Relaxed structures: MnGa

Films of MnGa with (101) faces were cut to different thicknesses. Each has the bulk's composition, and bare surfaces. Indices refer to the conventional cell of the ordered crystal (P4/mmm). On the cubic axes of the simpler crystal in which Mn and Ga aren't told apart, (101) is of the type {111}. The in-plane lattice was held at the bulk's, and all atoms relaxed.

The (101) surface of MnGa (P4/mmm), 6.5 Å film, spin-polarized, relaxed in PBE (GPAW):
6
Lattice="4.5539 0 0 0 2.7161 0 0 0 17.3615" pbc="T T F"
Ga 2.884 0 6.309
Mn 0.598 1.358 6.565
Ga 1.315 0 8.681
Mn 3.591 1.358 8.681
Mn 2.031 1.358 10.796
Ga 4.299 0 11.053

The (101) surface of MnGa (P4/mmm), 8.7 Å film, spin-polarized, relaxed in PBE (GPAW):
8
Lattice="4.5539 0 0 0 2.7161 0 0 0 19.5423" pbc="T T F"
Ga 2.9 0 6.293
Mn 0.598 1.358 6.52
Ga 1.335 0 8.652
Mn 3.593 1.358 8.711
Mn 1.97 1.358 10.831
Ga 4.229 0 10.89
Mn 0.412 1.358 13.023
Ga 2.664 0 13.249

The (101) surface of MnGa (P4/mmm), 10.9 Å film, spin-polarized, relaxed in PBE (GPAW):
10
Lattice="4.5539 0 0 0 2.7161 0 0 0 21.723" pbc="T T F"
Ga 2.891 0 6.304
Mn 0.592 1.358 6.545
Ga 1.343 0 8.666
Mn 3.589 1.358 8.695
Ga 4.249 0 10.862
Mn 1.972 1.358 10.862
Mn 0.355 1.358 13.028
Ga 2.6 0 13.057
Mn 3.351 1.358 15.178
Ga 1.053 0 15.419

The (101) surface of MnGa (P4/mmm), 13.1 Å film, spin-polarized, relaxed in PBE (GPAW):
12
Lattice="4.5539 0 0 0 2.7161 0 0 0 23.9038" pbc="T T F"
Ga 2.897 0 6.298
Mn 0.599 1.358 6.534
Ga 1.344 0 8.658
Mn 3.59 1.358 8.702
Mn 1.969 1.358 10.849
Ga 4.257 0 10.866
Ga 2.621 0 13.038
Mn 0.355 1.358 13.055
Ga 0.98 0 15.246
Mn 3.288 1.358 15.202
Mn 1.725 1.358 17.37
Ga 3.981 0 17.606
